Relaxed structures: RhPd2

One point defect at a time was put into RhPd2: Pd vacancy; Rh-on-Pd antisite. The perfect cell has 27 atoms. Its lattice was held, and the atoms relaxed.

RhPd2 (P-3m1), relaxed in r2SCAN:
{"group": "P-3m1", "cell": {"a": 2.741, "c": 6.684}, "sites": [["Pd", "2d", "1/3", "2/3", 0.3297], ["Rh", "1a", 0, 0, 0]]}

A neutral Pd vacancy in RhPd2 (P-3m1), 27-atom cell, relaxed in r2SCAN:
{"group": "R3m", "cell": {"a": 8.222, "c": 20.052}, "sites": [["Pd", "3a", 0, 0, 0.221], ["Pd", "3a", 0, 0, 0.5548], ["Pd", "9b", 0.1101, 0.2203, 0], ["Pd", "9b", 0.1102, 0.5551, 0.0008], ["Pd", "9b", 0.1108, 0.5554, 0.3346], ["Pd", "18c", 0.0005, 0.3269, 0.8872], ["Rh", "9b", 0.2136, 0.1068, 0.78], ["Rh", "9b", 0.2203, 0.1101, 0.4454], ["Rh", "9b", 0.2215, 0.1108, 0.1103]]}

A neutral Pd vacancy in RhPd2 (P-3m1), 27-atom cell, relaxed in PBE:
{"group": "R3m", "cell": {"a": 8.293, "c": 20.225}, "sites": [["Pd", "3a", 0, 0, 0.5544], ["Pd", "3a", 0, 0, 0.888], ["Pd", "9b", 0.1102, 0.5551, 0.3344], ["Pd", "9b", 0.1102, 0.2204, 0.3336], ["Pd", "9b", 0.1106, 0.5553, 0.6678], ["Pd", "18c", 0.0005, 0.3272, 0.2205], ["Rh", "9b", 0.2142, 0.1071, 0.1129], ["Rh", "9b", 0.2207, 0.1104, 0.7787], ["Rh", "9b", 0.222, 0.111, 0.4439]]}

A neutral Rh-on-Pd antisite in RhPd2 (P-3m1), 27-atom cell, relaxed in r2SCAN:
{"group": "R3m", "cell": {"a": 8.222, "c": 20.052}, "sites": [["Pd", "3a", 0, 0, 0.2206], ["Pd", "3a", 0, 0, 0.5547], ["Pd", "9b", 0.1103, 0.2205, 0], ["Pd", "9b", 0.1106, 0.5553, 0.0013], ["Pd", "9b", 0.111, 0.2219, 0.6686], ["Pd", "18c", 0.0006, 0.3337, 0.5546], ["Rh", "3a", 0, 0, 0.8854], ["Rh", "9b", 0.2207, 0.1104, 0.1107], ["Rh", "9b", 0.2217, 0.1108, 0.7795], ["Rh", "9b", 0.2219, 0.4439, 0.1106]]}

A neutral Rh-on-Pd antisite in RhPd2 (P-3m1), 27-atom cell, relaxed in PBE:
{"group": "R3m", "cell": {"a": 8.293, "c": 20.225}, "sites": [["Pd", "3a", 0, 0, 0.5539], ["Pd", "3a", 0, 0, 0.8878], ["Pd", "9b", 0.1103, 0.2206, 0.3335], ["Pd", "9b", 0.1107, 0.5553, 0.3347], ["Pd", "9b", 0.1109, 0.2219, 0.0019], ["Pd", "18c", 0.0008, 0.3339, 0.8878], ["Rh", "3a", 0, 0, 0.2188], ["Rh", "9b", 0.221, 0.1105, 0.444], ["Rh", "9b", 0.2215, 0.1107, 0.1127], ["Rh", "9b", 0.2219, 0.4438, 0.444]]}
